Computed properties of Hf4NbS10 (C2/m)

The starting structure is that of HfS2 (P-3m1), with 1/5 of the Hf replaced by Nb in one ordered arrangement.

How was it computed?
r2SCAN+D3(BJ): meta-GGA DFT (our DFT code), gave the structure
HSE06+D3(BJ): hybrid DFT (our DFT code), at the r2SCAN+D3(BJ) geometry
rVV10: plane-wave DFT (our DFT code), relaxed for itself

Computing times, on virtual CPUs of a shared AMD EPYC server
Method | k-points | One run
r2SCAN+D3(BJ) (our DFT code) | 9×9×2 | 76 s on 2 CPUs
r2SCAN+D3(BJ) (VASP) | 9×9×2 | not given
rVV10 (our DFT code) | 9×9×2 | 1.7 min on 1 CPU
HSE06+D3(BJ) (our DFT code) | 9×9×2 | 72 s on 12 CPUs
HSE12s (our DFT code) | 9×9×2 | 88 s on 12 CPUs
One run is the wall time to compute the 15-atom cell from scratch, at fixed geometry with those k-points, plus any analysis of its bands, orbitals and charges, which differs between methods.

The formation energy's elemental references include the S8 molecule. HSE06+D3(BJ) tends to make a metal's bands too wide and its moments too large, so a GGA is often nearer to measurement. The density of states is a broadened average over interpolated bands, and can be 20% or more from the value at the Fermi level itself.

Where are the atoms?
The crystal is monoclinic (C2/m). Its primitive cell in extended XYZ format, in Å:
15
Lattice="0 -3.57 0 -6.6454 1.785 0.0485 0.5376 0 -13.7056" pbc="T T T"
S -1.204 -1.785 -13.515
S -4.904 0 -0.142
S -2.651 0 -10.747
S -5.732 -1.785 -11.205
S -4.096 -1.785 -7.96
S -0.55 -1.785 -8.488
S -5.558 0 -5.169
S -2.012 0 -5.697
S -0.376 0 -2.452
S -3.456 -1.785 -2.91
Nb 0 0 0
Hf -5.227 0 -2.648
Hf -0.881 -1.785 -11.01
Hf -2.321 0 -8.219
Hf -3.787 -1.785 -5.438

What does the calculation predict?
Method | Formation energy (eV/atom) | Volume per atom (Å³) | Bulk modulus (GPa) | Density of states within 0.4 eV of E_F (states/eV per atom)
r2SCAN+D3(BJ) | −1.736 | 21.67 | n/a | 0.26
HSE06+D3(BJ) | n/a | n/a | n/a | 0.18
rVV10 | −1.563 | 22.09 | 41 | 0.29

It has no band gap in r2SCAN+D3(BJ), and the states at the Fermi level are mainly Nb d, S p and Hf d. It has none in HSE06+D3(BJ) or HSE12s either.

What is known of its stability?
At 0 K, rVV10 finds no imaginary vibration at the zone centre.